Relaxed structures: PbS

Biaxial strain was applied to PbS in the (001) plane. Positive strain is tensile. The atoms and the rest of the lattice relaxed, so that the only stress is the imposed one.

PbS (Fm-3m), -1.5% biaxial strain in the (001) plane, relaxed in PBE (Quantum ESPRESSO):
{"group": "I4/mmm", "cell": {"a": 4.18, "c": 6.028}, "sites": [["Pb", "2a", 0, 0, 0], ["S", "2b", 0, 0, 0.5]]}

PbS (Fm-3m), -0.75% biaxial strain in the (001) plane, relaxed in PBE (Quantum ESPRESSO):
{"group": "I4/mmm", "cell": {"a": 4.212, "c": 6.015}, "sites": [["Pb", "2a", 0, 0, 0], ["S", "2b", 0, 0, 0.5]]}

PbS (Fm-3m), +1.5% biaxial strain in the (001) plane, other dimensions held, relaxed in PBE (Quantum ESPRESSO):
{"group": "I4/mmm", "cell": {"a": 4.308, "c": 6.002}, "sites": [["Pb", "2a", 0, 0, 0], ["S", "2b", 0, 0, 0.5]]}
